Relaxed structures: MgCu5

In MgCu5, every Cu atom was replaced by Rh, Ag or Cd. Each began in the structure of MgCu5, and the atoms and the lattice relaxed within its symmetry.

MgCu5 (P-62m), relaxed in LDA (VASP):
{"group": "P-62m", "cell": {"a": 4.468, "c": 4.139}, "sites": [["Cu", "2c", "1/3", "2/3", 0], ["Cu", "3g", 0, 0.3596, 0.5], ["Mg", "1a", 0, 0, 0]]}

MgCu5 (P-62m), relaxed in TM (VASP):
{"group": "P-62m", "cell": {"a": 4.493, "c": 4.192}, "sites": [["Cu", "2c", "1/3", "2/3", 0], ["Cu", "3g", 0, 0.3509, 0.5], ["Mg", "1a", 0, 0, 0]]}

MgCu5 (P-62m), relaxed in r2SCAN+D3(BJ) (our DFT code):
{"group": "P-62m", "cell": {"a": 4.488, "c": 4.171}, "sites": [["Cu", "2c", "1/3", "2/3", 0], ["Cu", "3g", 0, 0.3563, 0.5], ["Mg", "1a", 0, 0, 0]]}

MgCu5 (P-62m), relaxed in HSEsol (our DFT code):
{"group": "P-62m", "cell": {"a": 4.541, "c": 4.207}, "sites": [["Cu", "2c", "1/3", "2/3", 0], ["Cu", "3g", 0, 0.358, 0.5], ["Mg", "1a", 0, 0, 0]]}

MgCu5 (P-62m), relaxed in HSE06 (our DFT code):
{"group": "P-62m", "cell": {"a": 4.6, "c": 4.269}, "sites": [["Cu", "2c", "1/3", "2/3", 0], ["Cu", "3g", 0, 0.3572, 0.5], ["Mg", "1a", 0, 0, 0]]}

MgRh5 (P-62m), relaxed in LDA (VASP):
{"group": "P-62m", "cell": {"a": 4.66, "c": 4.33}, "sites": [["Mg", "1a", 0, 0, 0], ["Rh", "2c", "1/3", "2/3", 0], ["Rh", "3g", 0, 0.3428, 0.5]]}

MgRh5 (P-62m), relaxed in TM (VASP):
{"group": "P-62m", "cell": {"a": 4.711, "c": 4.386}, "sites": [["Mg", "1a", 0, 0, 0], ["Rh", "2c", "1/3", "2/3", 0], ["Rh", "3g", 0, 0.3404, 0.5]]}

MgRh5 (P-62m), relaxed in r2SCAN+D3(BJ) (our DFT code):
{"group": "P-62m", "cell": {"a": 4.693, "c": 4.36}, "sites": [["Mg", "1a", 0, 0, 0], ["Rh", "2c", "1/3", "2/3", 0], ["Rh", "3g", 0, 0.3411, 0.5]]}

MgRh5 (P-62m), relaxed in HSEsol (our DFT code):
{"group": "P-62m", "cell": {"a": 4.657, "c": 4.323}, "sites": [["Mg", "1a", 0, 0, 0], ["Rh", "2c", "1/3", "2/3", 0], ["Rh", "3g", 0, 0.3414, 0.5]]}

MgRh5 (P-62m), relaxed in HSE06 (our DFT code):
{"group": "P-62m", "cell": {"a": 4.694, "c": 4.357}, "sites": [["Mg", "1a", 0, 0, 0], ["Rh", "2c", "1/3", "2/3", 0], ["Rh", "3g", 0, 0.3411, 0.5]]}

MgAg5 (P-62m), relaxed in LDA (VASP):
{"group": "P-62m", "cell": {"a": 4.914, "c": 4.657}, "sites": [["Ag", "2c", "1/3", "2/3", 0], ["Ag", "3g", 0, 0.3346, 0.5], ["Mg", "1a", 0, 0, 0]]}

MgAg5 (P-62m), relaxed in r2SCAN+D3(BJ) (our DFT code):
{"group": "P-62m", "cell": {"a": 4.988, "c": 4.727}, "sites": [["Ag", "2c", "1/3", "2/3", 0], ["Ag", "3g", 0, 0.3331, 0.5], ["Mg", "1a", 0, 0, 0]]}

MgAg5 (P-62m), relaxed in HSEsol (our DFT code):
{"group": "P-62m", "cell": {"a": 5.003, "c": 4.725}, "sites": [["Ag", "2c", "1/3", "2/3", 0], ["Ag", "3g", 0, 0.3345, 0.5], ["Mg", "1a", 0, 0, 0]]}

MgAg5 (P-62m), relaxed in HSE06 (our DFT code):
{"group": "P-62m", "cell": {"a": 5.075, "c": 4.803}, "sites": [["Ag", "2c", "1/3", "2/3", 0], ["Ag", "3g", 0, 0.3336, 0.5], ["Mg", "1a", 0, 0, 0]]}

MgCd5 (P-62m), relaxed in r2SCAN (our DFT code):
{"group": "P-62m", "cell": {"a": 5.211, "c": 5.452}, "sites": [["Cd", "2c", "1/3", "2/3", 0], ["Cd", "3g", 0, 0.3328, 0.5], ["Mg", "1a", 0, 0, 0]]}

MgCd5 (P-62m), relaxed in LDA (VASP):
{"group": "P-62m", "cell": {"a": 5.108, "c": 5.271}, "sites": [["Cd", "2c", "1/3", "2/3", 0], ["Cd", "3g", 0, 0.3331, 0.5], ["Mg", "1a", 0, 0, 0]]}

MgCd5 (P-62m), relaxed in r2SCAN+D3(BJ) (our DFT code):
{"group": "P-62m", "cell": {"a": 5.18, "c": 5.353}, "sites": [["Cd", "2c", "1/3", "2/3", 0], ["Cd", "3g", 0, 0.3327, 0.5], ["Mg", "1a", 0, 0, 0]]}

MgCd5 (P-62m), relaxed in HSEsol (our DFT code):
{"group": "P-62m", "cell": {"a": 5.16, "c": 5.415}, "sites": [["Cd", "2c", "1/3", "2/3", 0], ["Cd", "3g", 0, 0.3346, 0.5], ["Mg", "1a", 0, 0, 0]]}

MgCd5 (P-62m), relaxed in HSE06 (our DFT code):
{"group": "P-62m", "cell": {"a": 5.225, "c": 5.565}, "sites": [["Cd", "2c", "1/3", "2/3", 0], ["Cd", "3g", 0, 0.3337, 0.5], ["Mg", "1a", 0, 0, 0]]}

MgRh5 (P-62m), held on the lattice of MgCu5, relaxed in r2SCAN (our DFT code):
{"group": "P-62m", "cell": {"a": 4.538, "c": 4.197}, "sites": [["Mg", "1a", 0, 0, 0], ["Rh", "2c", "1/3", "2/3", 0], ["Rh", "3g", 0, 0.3347, 0.5]]}

MgRh5 (P-62m), held on the lattice of MgCu5, relaxed in PBEsol (our DFT code):
{"group": "P-62m", "cell": {"a": 4.521, "c": 4.183}, "sites": [["Mg", "1a", 0, 0, 0], ["Rh", "2c", "1/3", "2/3", 0], ["Rh", "3g", 0, 0.3355, 0.5]]}

MgRh5 (P-62m), held on the lattice of MgCu5, relaxed in LDA (VASP):
{"group": "P-62m", "cell": {"a": 4.468, "c": 4.139}, "sites": [["Mg", "1a", 0, 0, 0], ["Rh", "2c", "1/3", "2/3", 0], ["Rh", "3g", 0, 0.3348, 0.5]]}

MgRh5 (P-62m), held on the lattice of MgCu5, relaxed in r2SCAN+D3(BJ) (our DFT code):
{"group": "P-62m", "cell": {"a": 4.488, "c": 4.171}, "sites": [["Mg", "1a", 0, 0, 0], ["Rh", "2c", "1/3", "2/3", 0], ["Rh", "3g", 0, 0.3339, 0.5]]}

MgRh5 (P-62m), held on the lattice of MgCu5, relaxed in HSEsol (our DFT code):
{"group": "P-62m", "cell": {"a": 4.541, "c": 4.207}, "sites": [["Mg", "1a", 0, 0, 0], ["Rh", "2c", "1/3", "2/3", 0], ["Rh", "3g", 0, 0.336, 0.5]]}

MgRh5 (P-62m), held on the lattice of MgCu5, relaxed in HSE06 (our DFT code):
{"group": "P-62m", "cell": {"a": 4.6, "c": 4.269}, "sites": [["Mg", "1a", 0, 0, 0], ["Rh", "2c", "1/3", "2/3", 0], ["Rh", "3g", 0, 0.3366, 0.5]]}
